Relaxed structures: GaP

One point defect at a time was put into GaP: P vacancy; Ga vacancy; F interstitial. The perfect cell has 28 atoms. Its lattice was held, and the atoms relaxed.

A neutral P vacancy in GaP (R-3m), 28-atom cell, relaxed in PBEsol (VASP):
{"group": "R3", "cell": {"a": 10.131, "c": 19.072}, "sites": [["Ga", "3a", 0, 0, 0.4371], ["Ga", "3a", 0, 0, 0.5652], ["Ga", "9b", 0.0445, 0.2209, 0.1008], ["Ga", "9b", 0.0514, 0.2374, 0.2311], ["Ga", "9b", 0.1459, 0.7138, 0.4355], ["Ga", "9b", 0.1583, 0.7084, 0.5662], ["P", "3a", 0, 0, 0.0345], ["P", "9b", 0.0488, 0.2425, 0.7249], ["P", "9b", 0.0522, 0.2445, 0.6095], ["P", "9b", 0.1425, 0.7202, 0.9451], ["P", "9b", 0.1425, 0.7166, 0.0606]]}

A neutral Ga vacancy in GaP (R-3m), 28-atom cell, relaxed in PBEsol (VASP):
{"group": "R3", "cell": {"a": 10.131, "c": 19.072}, "sites": [["Ga", "3a", 0, 0, 0.5518], ["Ga", "9b", 0.0403, 0.2355, 0.2485], ["Ga", "9b", 0.0477, 0.2466, 0.3772], ["Ga", "9b", 0.1475, 0.7241, 0.71], ["Ga", "9b", 0.1496, 0.7134, 0.5812], ["P", "3a", 0, 0, 0.0875], ["P", "3a", 0, 0, 0.2024], ["P", "9b", 0.0433, 0.2161, 0.7493], ["P", "9b", 0.048, 0.2369, 0.8637], ["P", "9b", 0.1346, 0.7158, 0.2017], ["P", "9b", 0.1416, 0.7136, 0.0853]]}

A neutral F interstitial in GaP (R-3m), 28-atom cell, relaxed in PBEsol (VASP):
29
Lattice="1.9146 -5.5268 6.3572 5.7437 -1.1054 -6.3572 3.8291 4.4215 6.3572" pbc="T T T"
P 5.745 -1.188 -5.283
Ga 5.745 1.104 -1.247
P 5.71 -3.313 -1.13
P 3.759 -0.041 -0.983
P 7.73 -0.044 -0.994
P 5.676 -3.275 1.064
P 3.813 -0.028 1.212
P 7.69 -0.003 1.204
Ga 7.66 -4.422 1.331
Ga 3.826 -4.397 2.022
Ga 1.902 -1.126 2.022
Ga 5.769 -1.103 1.999
Ga 9.595 -1.11 2.02
Ga 3.828 2.187 2.002
Ga 7.642 2.226 1.999
F 7.61 -4.393 3.221
Ga 3.838 -4.4 4.444
Ga 1.894 -1.116 4.441
Ga 5.762 -1.091 4.42
Ga 9.589 -1.123 4.441
Ga 3.84 2.19 4.421
Ga 7.633 2.216 4.419
P 3.849 -2.186 5.235
P 5.745 1.103 5.292
P 7.662 -2.13 5.374
P 3.904 -2.173 7.432
P 5.746 1.103 7.507
P 7.647 -2.18 7.569
P 5.759 -1.133 11.592
